Relaxed structures: RuAl

In RuAl, a fraction x of the Ru atoms was replaced by Ni. Every composition used one cell of 6 atoms with 3 of these sites, and the atoms and the lattice relaxed.

NiRu2Al3 (P-3m1), relaxed in PBEsol (VASP):
{"group": "P-3m1", "cell": {"a": 4.16, "c": 5.072}, "sites": [["Al", "1a", 0, 0, 0], ["Al", "2d", "1/3", "2/3", 0.6682], ["Ni", "1b", 0, 0, 0.5], ["Ru", "2d", "1/3", "2/3", 0.1739]]}

NiRu2Al3 (P-3m1), relaxed in LDA (Quantum ESPRESSO):
{"group": "P-3m1", "cell": {"a": 4.126, "c": 5.032}, "sites": [["Al", "1a", 0, 0, 0], ["Al", "2d", "1/3", "2/3", 0.6678], ["Ni", "1b", 0, 0, 0.5], ["Ru", "2d", "1/3", "2/3", 0.174]]}

Ni2RuAl3 (P-3m1), relaxed in PBEsol (VASP):
{"group": "P-3m1", "cell": {"a": 4.104, "c": 5.047}, "sites": [["Al", "1a", 0, 0, 0], ["Al", "2d", "1/3", "2/3", 0.6753], ["Ni", "2d", "1/3", "2/3", 0.1737], ["Ru", "1b", 0, 0, 0.5]]}

Ni2RuAl3 (P-3m1), relaxed in LDA (Quantum ESPRESSO):
{"group": "P-3m1", "cell": {"a": 4.066, "c": 5.005}, "sites": [["Al", "1a", 0, 0, 0], ["Al", "2d", "1/3", "2/3", 0.6763], ["Ni", "2d", "1/3", "2/3", 0.1739], ["Ru", "1b", 0, 0, 0.5]]}

NiAl (R-3m), relaxed in LDA (Quantum ESPRESSO):
{"group": "R-3m", "cell": {"a": 4.005, "c": 4.908}, "sites": [["Al", "3a", 0, 0, 0], ["Ni", "3b", 0, 0, 0.5]]}
